Relaxed structures: TiSiC2

Hydrostatic pressure was applied to TiSiC2. The atoms and the lattice relaxed at each pressure.

TiSiC2 (Cm), at 2 GPa, relaxed in PBE:
{"group": "Cm", "cell": {"a": 36.723, "b": 3.198, "c": 5.587, "beta": 92.59}, "sites": [["C", "2a", 0.0144, 0, 0.3326], ["C", "2a", 0.0149, 0.5, 0.8338], ["C", "2a", 0.0843, 0, 0.7045], ["C", "2a", 0.0864, 0.5, 0.1662], ["C", "2a", 0.1581, 0, 0.3914], ["C", "2a", 0.164, 0.5, 0.8856], ["C", "2a", 0.2317, 0, 0.0736], ["C", "2a", 0.2337, 0.5, 0.5985], ["C", "2a", 0.3085, 0, 0.779], ["C", "2a", 0.3087, 0.5, 0.2694], ["C", "2a", 0.373, 0.5, 0.624], ["C", "2a", 0.377, 0, 0.1257], ["C", "2a", 0.4466, 0.5, 0.9941], ["C", "2a", 0.4471, 0, 0.465], ["Si", "2a", 0.0673, 0.5, 0.8464], ["Si", "2a", 0.2157, 0.5, 0.9136], ["Si", "2a", 0.3591, 0, 0.7904], ["Si", "2a", 0.3595, 0.5, 0.2848], ["Si", "2a", 0.4294, 0, 0.1414], ["Si", "2a", 0.4985, 0.5, 0.9976], ["Si", "2a", 0.499, 0, 0.4937], ["Ti", "2a", 0.0705, 0, 0.3494], ["Ti", "2a", 0.1406, 0, 0.723], ["Ti", "2a", 0.1415, 0.5, 0.2081], ["Ti", "2a", 0.2141, 0, 0.4143], ["Ti", "2a", 0.2882, 0, 0.1004], ["Ti", "2a", 0.2898, 0.5, 0.6012], ["Ti", "2a", 0.4289, 0.5, 0.6422]]}

TiSiC2 (Cm), at 4 GPa, relaxed in PBE:
{"group": "Cm", "cell": {"a": 36.591, "b": 3.187, "c": 5.568, "beta": 92.55}, "sites": [["C", "2a", 0.0529, 0.5, 0.5353], ["C", "2a", 0.0534, 0, 0.006], ["C", "2a", 0.123, 0.5, 0.8744], ["C", "2a", 0.127, 0, 0.3761], ["C", "2a", 0.1913, 0, 0.7305], ["C", "2a", 0.1915, 0.5, 0.2205], ["C", "2a", 0.2662, 0, 0.4007], ["C", "2a", 0.2684, 0.5, 0.9256], ["C", "2a", 0.336, 0, 0.1143], ["C", "2a", 0.3419, 0.5, 0.6081], ["C", "2a", 0.4136, 0, 0.8347], ["C", "2a", 0.4158, 0.5, 0.2961], ["C", "2a", 0.4852, 0, 0.1666], ["C", "2a", 0.4856, 0.5, 0.6679], ["Si", "2a", 0.001, 0.5, 0.5067], ["Si", "2a", 0.0015, 0, 0.0028], ["Si", "2a", 0.0706, 0.5, 0.8589], ["Si", "2a", 0.1405, 0, 0.7153], ["Si", "2a", 0.1409, 0.5, 0.2095], ["Si", "2a", 0.2843, 0, 0.0857], ["Si", "2a", 0.4328, 0, 0.1543], ["Ti", "2a", 0.0711, 0, 0.3579], ["Ti", "2a", 0.2102, 0, 0.3985], ["Ti", "2a", 0.2119, 0.5, 0.8992], ["Ti", "2a", 0.286, 0.5, 0.5847], ["Ti", "2a", 0.3585, 0, 0.7918], ["Ti", "2a", 0.3595, 0.5, 0.2766], ["Ti", "2a", 0.4295, 0.5, 0.6512]]}

TiSiC2 (Cm), at 6 GPa, relaxed in PBE:
{"group": "Cm", "cell": {"a": 36.468, "b": 3.176, "c": 5.549, "beta": 92.49}, "sites": [["C", "2a", 0.0528, 0.5, 0.5356], ["C", "2a", 0.0534, 0, 0.0061], ["C", "2a", 0.123, 0.5, 0.8741], ["C", "2a", 0.127, 0, 0.3758], ["C", "2a", 0.1913, 0, 0.7299], ["C", "2a", 0.1915, 0.5, 0.2197], ["C", "2a", 0.2662, 0, 0.4002], ["C", "2a", 0.2684, 0.5, 0.9249], ["C", "2a", 0.336, 0, 0.1144], ["C", "2a", 0.342, 0.5, 0.6072], ["C", "2a", 0.4135, 0, 0.8365], ["C", "2a", 0.416, 0.5, 0.2975], ["C", "2a", 0.4852, 0, 0.1673], ["C", "2a", 0.4856, 0.5, 0.6687], ["Si", "2a", 0.0009, 0.5, 0.5072], ["Si", "2a", 0.0015, 0, 0.0034], ["Si", "2a", 0.0706, 0.5, 0.859], ["Si", "2a", 0.1404, 0, 0.7149], ["Si", "2a", 0.1409, 0.5, 0.209], ["Si", "2a", 0.2843, 0, 0.0851], ["Si", "2a", 0.4329, 0, 0.1556], ["Ti", "2a", 0.0711, 0, 0.3579], ["Ti", "2a", 0.2102, 0, 0.3978], ["Ti", "2a", 0.2119, 0.5, 0.8982], ["Ti", "2a", 0.286, 0.5, 0.5839], ["Ti", "2a", 0.3584, 0, 0.7915], ["Ti", "2a", 0.3596, 0.5, 0.2758], ["Ti", "2a", 0.4294, 0.5, 0.6526]]}
